Crystal record: Y5Bi4Sb (Immm)

This crystal was modelled from La5As4Sb (Immm) by replacing As by Bi, then replacing La by Y.

The geometry is from r2SCAN (VASP, 450 eV cutoff) under symmetry constraints. Single-point runs followed with all-electron WC (FLEUR). Values from PBEsol (VASP) and the machine-learned potential MACE-MPA-0 follow a separate relaxation.

Computing times, on virtual CPUs of a shared Intel Xeon server
Method | k-points | One run
r2SCAN (VASP) | 7×7×7 | not given
r2SCAN (GPAW) | 7×7×7 | 40 min on 8 CPUs
PBEsol (VASP) | 7×7×7 | not given
WC (FLEUR) | 7×7×7 | not given
SCAN (VASP) | 7×7×7 | not given
HLE17 (VASP) | 7×7×7 | not given
MACE-MPA-0 | n/a | under 1 s on 1 CPU
One run is the wall time to compute the 10-atom cell from scratch, at fixed geometry with those k-points, plus any analysis of its bands, orbitals and charges, which differs between methods.

The density of states is a broadened average over interpolated bands, and can be 20% or more from the value at the Fermi level itself. The k-mesh alone can make changes of about 3% in the density of states, so its trend here is hardly resolved.

data_Y5Bi4Sb
_symmetry_space_group_name_H-M 'Immm'
_symmetry_Int_Tables_number 71
_cell_length_a 4.455
_cell_length_b 6.299
_cell_length_c 22.267
_cell_angle_alpha 90
_cell_angle_beta 90
_cell_angle_gamma 90
loop_
_atom_site_label
_atom_site_fract_x
_atom_site_fract_y
_atom_site_fract_z
Bi1 0.5 0 0.1
Bi2 0 0.5 0.1991
Sb1 0 0.5 0
Y1 0 0 0
Y2 0 0 0.2004
Y3 0 0 0.4021

At 0 K, MACE-MPA-0 finds no imaginary vibration in a supercell of 80 atoms.

Method | Formation energy (eV/atom) | Volume per atom (Å³) | Bulk modulus (GPa) | Density of states within 0.4 eV of E_F (states/eV per atom)
r2SCAN | −1.201 | 31.24 | n/a | 0.13
PBEsol | −1.009 | 29.98 | n/a | 0.18
MACE-MPA-0 | −0.960 | 31.60 | 53 | n/a
WC | n/a | n/a | n/a | 0.18

It has no band gap in r2SCAN, and the states at the Fermi level are mainly Y d and Bi p.